Crystal record: Hf3ZrCN2 (I4mm)

This crystal was derived from Hf3NbCN2 (I4mm; itself made from Hf4N3 by substitution) by replacing Nb by Zr.

Structure relaxed by r2SCAN in a DFT program. Relaxed separately: the hybrid HSE06 and PBEsol.

Computing times, on virtual CPUs of a shared AMD EPYC server
Method | k-points | One run
r2SCAN | 12×12×12 | 2.6 min on 1 CPU
PBEsol | 12×12×12 | 95 s on 1 CPU
r2SCAN+rVV10 | 12×12×12 | 1.9 min on 1 CPU
HSEsol | 10×10×10 | 80 s on 12 CPUs
HSE06 | 10×10×10 | 55 s on 16 CPUs
One run is the wall time to compute the 7-atom cell from scratch, at fixed geometry with those k-points, plus any analysis of its bands, orbitals and charges, which differs between methods.

The formation energy's elemental references include diamond-cubic C. The resistivity is only the part that phonons cause in a perfect, ordered crystal, by the Boltzmann equation with harmonic phonons and no thermal expansion. In tests, half of 74 compounds measured 1.1 to 2 times r2SCAN's value, or 1.2 to 2.1 times PBEsol's, in part from their defects. A quarter measured more, carbides often several times as much, and a few about a third less than was computed. Spin-orbit coupling is left out, and can matter with Hf: in tests with Ta, W, Re, Ir and Pt, leaving it out put the resistivity 4 to 36% low. The mean over directions is the inverse of the mean conductivity, and is near a polycrystal's value. HSE06 tends to make a metal's bands too wide and its moments too large, so a GGA is often nearer to measurement.

The crystal is tetragonal (I4mm). Its primitive cell in extended XYZ format, in Å:
7
Lattice="-2.2799 2.2799 4.616 2.2799 -2.2799 4.616 2.2799 2.2799 -4.616" pbc="T T T"
C 0 0 4.635
N 0 2.28 2.304
N 2.28 0 2.304
Zr 0 0 2.407
Hf 2.28 0 4.612
Hf 0 2.28 4.612
Hf 0 0 6.822

Method | Formation energy (eV/atom) | Volume per atom (Å³) | Resistivity from phonons at 300 K (mean over directions), in μΩ cm | Bulk modulus (GPa)
r2SCAN | −1.426 | 13.71 | 39.2 | n/a
HSE06 | −1.348 | 13.66 | n/a | n/a
PBEsol | −1.392 | 13.44 | 31.9 | 224

It has no band gap in r2SCAN, and the states at the Fermi level are mainly Hf d. It has none in HSEsol or HSE06 either.

At 0 K, r2SCAN finds no imaginary vibration in a supercell of 448 atoms.